Relaxed structures: BN

The amount of Si in a sheet of BN was varied, by putting it in place of one B atom in cells of 32, 18 and 8 atoms. In each cell the atoms and the in-plane lattice relaxed.

A sheet of BN, relaxed in revPBE+D3(BJ) (Quantum ESPRESSO):
2
Lattice="2.5043 0 0 -1.2521 2.1688 0 0 0 13" pbc="T T F"
B 0 0 6.5
N 0 1.446 6.5

Si substituting for B in a sheet of BN, 6.25% Si, spin-polarized, relaxed in r2SCAN (our DFT code):
32
Lattice="10.0475 0 0 -5.0238 8.7014 0 0 0 13" pbc="T T F"
Si 0 0 5.569
N 0 1.574 6.215
N -3.66 7.914 6.215
N 3.66 7.914 6.215
N 2.514 1.451 6.436
N 7.534 1.451 6.436
B -1.267 2.214 6.431
B 1.267 2.214 6.431
N 5.024 5.798 6.436
B -3.74 6.497 6.431
B 3.74 6.497 6.431
B -2.473 8.691 6.431
B 2.473 8.691 6.431
B 3.768 2.176 6.537
B 6.279 2.176 6.537
B 5.024 4.35 6.537
B 5.024 0.003 6.627
N 5.024 1.451 6.57
N -1.262 3.639 6.63
N 1.262 3.639 6.63
N 3.769 3.625 6.57
N 6.279 3.625 6.57
B 2.514 4.349 6.627
B 7.533 4.349 6.627
N -2.503 5.789 6.63
N 2.503 5.789 6.63
N -1.241 7.975 6.63
N 1.241 7.975 6.63
B 0 4.355 6.658
N 0 5.801 6.698
B -1.252 6.524 6.658
B 1.252 6.524 6.658

Si substituting for B in a sheet of BN, 6.25% Si, spin-polarized, relaxed in PBEsol (VASP):
32
Lattice="10.0675 0 0 -5.0337 8.7187 0 0 0 13" pbc="T T F"
Si 0 0 5.564
N 0 1.579 6.219
N -3.666 7.929 6.219
N 3.666 7.929 6.219
N 2.519 1.454 6.434
N 7.548 1.454 6.434
B -1.271 2.218 6.431
B 1.271 2.218 6.431
N 5.034 5.809 6.434
B -3.748 6.509 6.431
B 3.748 6.509 6.431
B -2.477 8.71 6.431
B 2.477 8.71 6.431
B 3.776 2.18 6.535
B 6.291 2.18 6.535
B 5.034 4.358 6.535
B 5.034 0.003 6.627
N 5.034 1.454 6.568
N -1.264 3.647 6.63
N 1.264 3.647 6.63
N 3.776 3.632 6.568
N 6.291 3.632 6.568
B 2.52 4.357 6.627
B 7.548 4.357 6.627
N -2.508 5.8 6.63
N 2.508 5.8 6.63
N -1.243 7.99 6.63
N 1.243 7.99 6.63
B 0 4.364 6.659
N 0 5.812 6.698
B -1.254 6.537 6.659
B 1.254 6.537 6.659

Si substituting for B in a sheet of BN, 11.1% Si, spin-polarized, relaxed in r2SCAN (our DFT code):
18
Lattice="7.586 0 0 -3.793 6.5696 0 0 0 13" pbc="T T F"
Si 7.568 0.006 5.762
N -0.018 1.577 6.408
N -2.45 5.79 6.408
N 2.415 5.79 6.408
N 2.511 1.466 6.534
N 5.04 1.466 6.534
B 3.775 2.196 6.548
N 3.775 3.655 6.534
B 1.255 2.224 6.562
B 6.296 2.224 6.562
B 2.491 4.364 6.562
B 5.06 4.364 6.562
B -1.253 6.568 6.562
B 1.218 6.568 6.562
N -1.281 3.656 6.697
N 1.246 3.656 6.697
B -0.018 4.386 6.699
N -0.018 5.844 6.697

Si substituting for B in a sheet of BN, 11.1% Si, spin-polarized, relaxed in PBEsol (VASP):
18
Lattice="7.6009 0 0 -3.8004 6.5826 0 0 0 13" pbc="T T F"
Si 7.583 0.006 5.756
N -0.018 1.582 6.411
N -2.453 5.801 6.411
N 2.418 5.801 6.411
N 2.517 1.469 6.532
N 5.049 1.469 6.532
B 3.783 2.2 6.544
N 3.783 3.662 6.532
B 2.545 0 6.562
B 5.021 0 6.562
B 1.259 2.228 6.562
B 6.307 2.228 6.562
B 2.496 4.372 6.562
B 5.069 4.372 6.562
N -1.283 3.664 6.697
N 1.248 3.664 6.697
B -0.018 4.394 6.701
N -0.018 5.855 6.697

Si substituting for B in a sheet of BN, 25% Si, spin-polarized, relaxed in r2SCAN (our DFT code):
8
Lattice="5.1667 0 0 -2.5834 4.4745 0 0 0 13" pbc="T T F"
N 2.606 1.478 6.437
N 0.023 1.559 6.407
B -1.257 2.23 6.399
B 1.302 2.23 6.399
N -1.199 3.674 6.407
N 1.244 3.674 6.407
B 0.023 4.447 6.399
Si -2.561 4.461 7.032

Si substituting for B in a sheet of BN, 25% Si, spin-polarized, relaxed in PBEsol (VASP):
8
Lattice="5.177 0 0 -2.5885 4.4834 0 0 0 13" pbc="T T F"
N 2.611 1.48 6.44
N 0.023 1.565 6.405
B -1.262 2.233 6.399
B 1.307 2.233 6.399
N -1.199 3.68 6.405
N 1.244 3.68 6.405
B 0.023 4.458 6.399
Si -2.566 4.469 7.038

Si substituting for B in a sheet of BN, 25% Si, spin-polarized, relaxed in revPBE+D3(BJ) (Quantum ESPRESSO):
8
Lattice="5.1775 0 0 -2.5887 4.4838 0 0 0 13" pbc="T T F"
N 2.611 1.481 6.436
N 0.023 1.564 6.406
B -1.261 2.234 6.397
B 1.306 2.234 6.397
N -1.199 3.681 6.406
N 1.244 3.681 6.406
B 0.023 4.457 6.397
Si -2.566 4.47 7.043
